Relaxed structures: GeO2

A uniaxial stress strained GeO2 along [100]. Positive strain is tensile. The atoms and the rest of the lattice relaxed, so that the only stress is the imposed one.

GeO2 (P42/mnm), -2% uniaxial strain along [100], relaxed in PBEsol (VASP):
{"group": "Pnnm", "cell": {"a": 4.337, "b": 4.472, "c": 2.895}, "sites": [["Ge", "2a", 0, 0, 0], ["O", "4g", 0.2013, 0.8129, 0.5]]}

GeO2 (P42/mnm), -2% uniaxial strain along [100], relaxed in PBEsol+D3(BJ) (GPAW):
{"group": "Pnnm", "cell": {"a": 4.327, "b": 4.465, "c": 2.894}, "sites": [["Ge", "2a", 0, 0, 0], ["O", "4g", 0.2027, 0.8134, 0.5]]}

GeO2 (P42/mnm), -2% uniaxial strain along [100], relaxed in LDA (CP2K):
{"group": "Pnnm", "cell": {"a": 4.282, "b": 4.414, "c": 2.86}, "sites": [["Ge", "2a", 0, 0, 0], ["O", "4g", 0.2007, 0.813, 0.5]]}

GeO2 (P42/mnm), -1% uniaxial strain along [100], relaxed in PBEsol (VASP):
{"group": "Pnnm", "cell": {"a": 4.382, "b": 4.448, "c": 2.891}, "sites": [["Ge", "2a", 0, 0, 0], ["O", "4g", 0.1973, 0.8094, 0.5]]}

GeO2 (P42/mnm), -1% uniaxial strain along [100], relaxed in PBEsol+D3(BJ) (GPAW):
{"group": "Pnnm", "cell": {"a": 4.371, "b": 4.441, "c": 2.891}, "sites": [["Ge", "2a", 0, 0, 0], ["O", "4g", 0.1987, 0.8099, 0.5]]}

GeO2 (P42/mnm), -1% uniaxial strain along [100], relaxed in LDA (CP2K):
{"group": "Pnnm", "cell": {"a": 4.326, "b": 4.394, "c": 2.856}, "sites": [["Ge", "2a", 0, 0, 0], ["O", "4g", 0.1983, 0.8111, 0.5]]}

GeO2 (P42/mnm), +1% uniaxial strain along [100], relaxed in PBEsol+D3(BJ) (GPAW):
{"group": "Pnnm", "cell": {"a": 4.39, "b": 4.46, "c": 2.883}, "sites": [["Ge", "2a", 0, 0, 0], ["O", "4g", 0.1984, 0.81, 0.5]]}

GeO2 (P42/mnm), +1% uniaxial strain along [100], relaxed in LDA (CP2K):
{"group": "Pnnm", "cell": {"a": 4.345, "b": 4.413, "c": 2.848}, "sites": [["Ge", "2a", 0, 0, 0], ["O", "4g", 0.1979, 0.8114, 0.5]]}

GeO2 (P42/mnm), +2% uniaxial strain along [100], relaxed in PBEsol (VASP):
{"group": "Pnnm", "cell": {"a": 4.384, "b": 4.514, "c": 2.877}, "sites": [["Ge", "2a", 0, 0, 0], ["O", "4g", 0.1997, 0.8127, 0.5]]}

GeO2 (P42/mnm), +2% uniaxial strain along [100], relaxed in PBEsol+D3(BJ) (GPAW):
{"group": "Pnnm", "cell": {"a": 4.366, "b": 4.504, "c": 2.878}, "sites": [["Ge", "2a", 0, 0, 0], ["O", "4g", 0.202, 0.8136, 0.5]]}

GeO2 (P42/mnm), +2% uniaxial strain along [100], relaxed in LDA (CP2K):
{"group": "Pnnm", "cell": {"a": 4.326, "b": 4.457, "c": 2.843}, "sites": [["Ge", "2a", 0, 0, 0], ["O", "4g", 0.2, 0.8138, 0.5]]}

GeO2 (P42/mnm), +2% uniaxial strain along [100], other dimensions held, relaxed in PBEsol (VASP):
{"group": "Pnnm", "cell": {"a": 4.426, "b": 4.514, "c": 2.887}, "sites": [["Ge", "2a", 0, 0, 0], ["O", "4g", 0.1969, 0.811, 0.5]]}

GeO2 (P42/mnm), +2% uniaxial strain along [100], other dimensions held, relaxed in PBEsol+D3(BJ) (GPAW):
{"group": "Pnnm", "cell": {"a": 4.415, "b": 4.504, "c": 2.887}, "sites": [["Ge", "2a", 0, 0, 0], ["O", "4g", 0.1982, 0.811, 0.5]]}

GeO2 (P42/mnm), +2% uniaxial strain along [100], other dimensions held, relaxed in LDA (CP2K):
{"group": "Pnnm", "cell": {"a": 4.369, "b": 4.457, "c": 2.853}, "sites": [["Ge", "2a", 0, 0, 0], ["O", "4g", 0.1972, 0.8121, 0.5]]}
